Li2GeS3 (Cmc21)

Li2GeS3 was modelled from Ag2GeS3 (Cmc21) by replacing Ag by Li.

Structure relaxed by r2SCAN in the program VASP. Also run on that structure: the hybrid PBE0@PBE (GPAW). Relaxed separately: PBEsol (VASP).

Computing times, on virtual CPUs of a shared server
Method | k-points | One run
r2SCAN (VASP) | 5×5×4 | not given
r2SCAN (GPAW) | 5×5×4 | 5.5 min on 8 CPUs
PBEsol (VASP) | 5×5×4 | not given
rSCAN (GPAW) | 5×5×4 | 7.7 min on 8 CPUs
PBE0@PBE (GPAW) | 3×3×2 | 71 s on 2 CPUs
One run is the wall time to compute the 12-atom cell from scratch, at fixed geometry with those k-points, plus any analysis of its bands, orbitals and charges, which differs between methods.

The PBE0@PBE k-mesh misses a band edge, which was reached by a step of 0.19 eV along the r2SCAN bands. The formation energy's elemental references include the S8 molecule. In r2SCAN, the conduction edge lies off the points of symmetry and was only roughly located, which at times puts the electron mass 10% or more off.

The crystal is orthorhombic (Cmc21). Its primitive cell in POSCAR format:
Li2GeS3
1.0
5.8685 -3.3923 0
5.8685 3.3923 0
0 0 6.1314
S Ge Li
6 2 4
Direct
0.651 0.349 0.1562
0.349 0.651 0.6562
0.6543 0.0327 0.628
0.9673 0.3457 0.628
0.0327 0.6543 0.128
0.3457 0.9673 0.128
0.3334 0.6666 0.0338
0.6666 0.3334 0.5338
0.3191 0.0129 0.5185
0.6809 0.9871 0.0185
0.9871 0.6809 0.5185
0.0129 0.3191 0.0185

Property | r2SCAN | PBE0@PBE | PBEsol
Band gap (eV) | 2.83 | 4.25 | 2.35
Formation energy (eV/atom) | −1.053 | n/a | −0.910
Volume per atom (Å³) | 20.34 | n/a | 20.07
Harmonic-mean electron mass (m_e) | 0.727 | n/a | 0.663
Harmonic-mean hole mass (m_e) | 0.72 | n/a | 0.65

In r2SCAN the gap is indirect; the valence edge is mainly S p; the conduction edge is mainly S p and Ge s. Local-orbital LDA in the program GPAW disagrees on the harmonic-mean electron mass, giving 0.933 m_e.

At 0 K, the machine-learned potential MACE-MPA-0+D3(BJ) finds no imaginary vibration at the zone centre.